TiTaS2Te2 (P3m1)

TiTaS2Te2 was built from ZrTaS2Te2 (P3m1; itself made from ZrTaTe4 by substitution) by replacing Zr by Ti.

Method
r2SCAN+D3(BJ): meta-GGA DFT (VASP), gave the structure
rev-vdW-DF2: plane-wave DFT (VASP), relaxed for itself
vdW-DF2: plane-wave DFT (VASP), relaxed for itself

Computing times, on virtual CPUs of a shared Intel Xeon server
Method | k-points | One run
r2SCAN+D3(BJ) (VASP) | 11×11×3 | not given
rev-vdW-DF2 (VASP) | 11×11×3 | not given
vdW-DF2 (VASP) | 11×11×3 | not given
PBEsol+DMFT (w2dynamics) | 12×12×4 | 8.1 min on 8 CPUs
One run is the wall time to compute the 6-atom cell from scratch, at fixed geometry with those k-points, plus any analysis of its bands, orbitals and charges, which differs between methods. DMFT's k-points and times are for primitive cells, which can have fewer atoms, and one run covers its bands and all the iterations of its loop.

The formation energy's elemental references include the S8 molecule. vdW-DF2 is the second nonlocal van der Waals functional, made for molecules. The density of states is a broadened average over interpolated bands, and can be 20% or more from the value at the Fermi level itself.

Structure
The crystal is trigonal (P3m1). Its primitive cell in JSON:
{"lattice_angstrom": [[3.0727, 1.774, 0.0], [-3.0727, 1.774, 0.0], [0.0, 0.0, 12.6709]], "species": ["S", "S", "Ti", "Te", "Te", "Ta"], "fractional": [[0.3333, 0.6667, 0.8788], [0.3333, 0.6667, 0.3831], [0.0, 0.0, 0.4821], [0.6667, 0.3333, 0.6297], [0.6667, 0.3333, 0.1381], [0.0, 0.0, 0.9882]]}

Properties
Property | r2SCAN+D3(BJ) | rev-vdW-DF2 | vdW-DF2
Formation energy (eV/atom) | −0.999 | −0.914 | −0.868
Volume per atom (Å³) | 23.02 | 22.74 | 26.34
Density of states at E_F (states/eV per atom) | 0.56 | 0.62 | 0.77

It has no band gap in r2SCAN+D3(BJ), and the states at the Fermi level are mainly Ta d and Ti d. Dynamical mean-field theory (PBEsol+DMFT in w2dynamics; U = 3.7 eV and J = 0.57 eV on Ti d; a static U of 3 eV on S p and 2 eV on Te p) describes the paramagnet at 600 K. Such results depend on U and J, and some true Mott insulators stay metals. The paramagnet is a Fermi liquid. It has a mass enhancement of 1.1 and no large unscreened d moment.